Relaxed structures: Na2HCl

The outermost plane of Cl on both faces of a (11-20) film of Na2HCl was replaced by F, Br or I. The film has 16 atoms in its cell. They relaxed, at the in-plane lattice that an earlier step gave it.

A (11-20) film of Na2HCl, about 7 Å thick ({110} on the underlying cubic axes), relaxed in PBEsol (GPAW):
16
Lattice="6.4516 0.0003 0 -2.1356 6.0637 0 0 0 18.5828" pbc="T T F"
Cl -1.068 3.032 6.172
Na 1.316 1.478 6.657
Na 3 4.586 6.657
H 3.226 0 6.878
H 2.158 3.032 8.07
Na 4.167 1.581 8.152
Na 0.149 4.483 8.152
Cl 0 0 8.425
Cl -1.068 3.032 10.158
Na 1.217 1.452 10.431
Na 3.099 4.612 10.431
H 3.226 0 10.513
H 2.158 3.032 11.705
Na 4.068 1.554 11.926
Na 0.248 4.51 11.926
Cl 0 0 12.411

A (11-20) film of Na2HCl, about 7 Å thick ({110} on the underlying cubic axes), with F for the outermost Cl, relaxed in PBEsol (GPAW):
16
Lattice="6.4516 0.0003 0 -2.1356 6.0637 0 0 0 19.2436" pbc="T T F"
H 3.226 0 7.037
Na 0.84 1.813 7.116
F -1.068 3.032 7.125
Na 3.476 4.251 7.116
Na 4.164 1.521 8.368
H 2.158 3.032 8.366
Na 0.152 4.543 8.368
Cl 0 0 8.798
Cl -1.068 3.032 10.446
H 3.226 0 10.877
Na 1.22 1.511 10.876
Na 3.096 4.553 10.876
F 0 0 12.119
Na 4.544 1.22 12.128
Na -0.228 4.844 12.128
H 2.158 3.032 12.207

A (11-20) film of Na2HCl, about 7 Å thick ({110} on the underlying cubic axes), with Br for the outermost Cl, relaxed in PBEsol (GPAW):
16
Lattice="6.4516 0.0003 0 -2.1356 6.0637 0 0 0 19.2436" pbc="T T F"
Br -1.068 3.032 6.316
Na 1.409 1.42 6.953
Na 2.907 4.644 6.953
H 3.226 0 7.265
H 2.158 3.032 8.423
Na 4.162 1.58 8.538
Na 0.153 4.484 8.538
Cl 0 0 8.729
Cl -1.068 3.032 10.515
Na 1.221 1.452 10.705
Na 3.095 4.612 10.705
H 3.226 0 10.821
H 2.158 3.032 11.979
Na 3.975 1.612 12.29
Na 0.341 4.451 12.29
Br 0 0 12.927

A (11-20) film of Na2HCl, about 7 Å thick ({110} on the underlying cubic axes), with I for the outermost Cl, relaxed in PBEsol (GPAW):
16
Lattice="6.4516 0.0003 0 -2.1356 6.0637 0 0 0 19.2436" pbc="T T F"
I -1.068 3.032 6.04
Na 1.506 1.361 6.904
Na 2.81 4.703 6.904
H 3.226 0 7.341
H 2.158 3.032 8.455
Na 4.152 1.569 8.615
Na 0.164 4.495 8.615
Cl 0 0 8.692
Na 1.232 1.463 10.628
Cl -1.068 3.032 10.551
Na 3.084 4.601 10.628
H 3.226 0 10.789
H 2.158 3.032 11.903
Na 3.878 1.672 12.34
Na 0.438 4.392 12.34
I 0 0 13.204
